Monoclinic NaCrV2O7 from first principles

The starting structure is that of KCrV2O7 (P2/c), with K replaced by Na.

Method
VASP relaxed the atoms and the lattice in PBE+U, with PBE PAW potentials (O, Na_pv, V_pv, Cr_pv), a 520 eV cutoff, Gaussian smearing of 0.05 eV, U = 3.25 eV on V d, U = 3.7 eV on Cr d and 3×5×4 k-points along the computed cell's own vectors. r2SCAN was run once at that geometry, with no U, from the same starting spins. Its potential for Cr has the 3p shell in the core. The spins are collinear and spin–orbit coupling is left out, so no moment has an orbital part. An atom's moment is the part within a sphere round it, so the atoms' moments needn't add up to the cell's. In a test, such moments on V to Ni lay typically 0.2 to 0.4 μB from measured ordered moments. In a test, a search of spin orders like the one below ended with antiparallel spins for three in four known antiferromagnets, and with parallel ones for seven in eight ferromagnets.

Computing times, on virtual CPUs of a shared Intel Xeon server
Method | k-points | Work | Runs | Total CPU time
PBE+U (VASP) | 3×5×4 | 1 cell of 22 atoms, relaxed | 3 | 91 min
r2SCAN (VASP) | 3×5×4 | 1 cell of 22 atoms, fixed geometry | 1 | 72 min
A total includes any relaxation, mostly from another method's geometry, and further runs for band edges, spin states, other properties or references, whose cells and meshes can differ.

The atoms moved far, or the cell changed much in shape, as it relaxed. So its bonds may not be those of the starting structure. The PBE+U formation energy is against the pure elements, each relaxed by the same method but with no U on V or Cr. It includes the fitted corrections of Wang et al. (2021) that the Materials Project uses: −0.687 eV for each O, −1.700 eV for each V and −1.999 eV for each Cr. In a test on known compounds, such values lay typically 0.05 eV per atom from measured enthalpies, and over 0.18 in one case of ten. It doesn't show whether the crystal is stable against other compounds.

Structure
The crystal is monoclinic, P2/c (No. 13), with a = 8.926 Å, b = 4.959 Å, c = 6.931 Å, β = 112.4°. These and the sites are of the conventional cell, and the computed one has 22 atoms.

Element | Site | Position | Spin moment in PBE+U (μB) | Spin moment in r2SCAN (μB)
O | 4g | 0.2086, 0.3177, 0.0372 | −0.04 | −0.04
O | 4g | 0.6484, 0.1282, 0.0251 | −0.01 | −0.01
O | 4g | 0.1098, 0.1576, 0.6408 | −0.01 | 0.00
O | 2e | 0, 0.2861, 1/4 | −0.03 | −0.02
Na | 2f | 1/2, 0.2412, 1/4 | 0.00 | 0.00
V | 4g | 0.1704, 0.0030, 0.9177 | 0.08 | 0.11
Cr | 2c | 0, 1/2, 0 | 2.92 | 2.83

Results
Property | Method and value
Net spin moment of the 22-atom cell | PBE+U gives 6.00 μB, r2SCAN gives 6.00 μB
Formation energy | PBE+U gives −2.335 eV/atom
Volume | PBE+U gives 12.89 Å³ per atom

In PBE+U the state given has parallel spins, and a gap at the computed k-points. Its spins started with sizes of 3 μB on V and 4 μB on Cr. The crystal was first relaxed from a start with parallel spins, and one other pattern of signs was then tried at that geometry. The first state is the one given. The other had antiparallel spins that cancel, and lay 7 meV per atom of Cr above it. So small a difference leaves the true order open. The relaxation kept the symmetry of the atoms and their starting spins. Any distortions of under 0.02 Å were then averaged out.